Relaxed structures: BiRuFe2O6

In BiRuFe2O6, every Fe atom was replaced by Al, Sc or Ti. Each began in the structure of BiRuFe2O6, and the atoms and the lattice relaxed within its symmetry.

BiRuSc2O6 (R3), spin-polarized, relaxed in PBE (VASP):
{"group": "R3", "cell": {"a": 5.484, "c": 14.773}, "sites": [["Bi", "3a", 0, 0, 0.503], ["O", "9b", 0.0052, 0.3202, 0.3799], ["O", "9b", 0.03, 0.6184, 0.5535], ["Ru", "3a", 0, 0, 0.9778], ["Sc", "3a", 0, 0, 0.2907], ["Sc", "3a", 0, 0, 0.7745]]}

BiRuSc2O6 (R3), held on the lattice of BiRuFe2O6, spin-polarized, relaxed in PBE (VASP):
{"group": "R3", "cell": {"a": 5.347, "c": 14.366}, "sites": [["Bi", "3a", 0, 0, 0.5059], ["O", "9b", 0.0013, 0.317, 0.3812], ["O", "9b", 0.0263, 0.6103, 0.551], ["Ru", "3a", 0, 0, 0.9784], ["Sc", "3a", 0, 0, 0.2912], ["Sc", "3a", 0, 0, 0.7742]]}
